Relaxed structures: YInAl2O6

Biaxial strain was applied to YInAl2O6 in the (0001) plane. Positive strain is tensile. The atoms and the rest of the lattice relaxed, so that the only stress is the imposed one.

YInAl2O6 (R32), -1% biaxial strain in the (0001) plane, relaxed in PBE (Quantum ESPRESSO):
{"group": "R32", "cell": {"a": 5.215, "c": 12.95}, "sites": [["Al", "6c", 0, 0, 0.2523], ["In", "3b", 0, 0, 0.5], ["O", "9d", 0, 0.5797, 0], ["O", "9e", 0, 0.4049, 0.5], ["Y", "3a", 0, 0, 0]]}

YInAl2O6 (R32), -2% biaxial strain in the (0001) plane, relaxed in PBE (Quantum ESPRESSO):
{"group": "R32", "cell": {"a": 5.163, "c": 13.023}, "sites": [["Al", "6c", 0, 0, 0.2479], ["In", "3a", 0, 0, 0], ["O", "9d", 0, 0.4064, 0], ["O", "9e", 0, 0.5774, 0.5], ["Y", "3b", 0, 0, 0.5]]}

YInAl2O6 (R32), -3% biaxial strain in the (0001) plane, relaxed in PBE (Quantum ESPRESSO):
{"group": "R32", "cell": {"a": 5.11, "c": 13.1}, "sites": [["Al", "6c", 0, 0, 0.248], ["In", "3a", 0, 0, 0], ["O", "9d", 0, 0.4079, 0], ["O", "9e", 0, 0.575, 0.5], ["Y", "3b", 0, 0, 0.5]]}

YInAl2O6 (R32), -3% biaxial strain in the (0001) plane, other dimensions held, relaxed in PBE (Quantum ESPRESSO):
{"group": "R32", "cell": {"a": 5.11, "c": 12.88}, "sites": [["Al", "6c", 0, 0, 0.2481], ["In", "3a", 0, 0, 0], ["O", "9d", 0, 0.4082, 0], ["O", "9e", 0, 0.5753, 0.5], ["Y", "3b", 0, 0, 0.5]]}
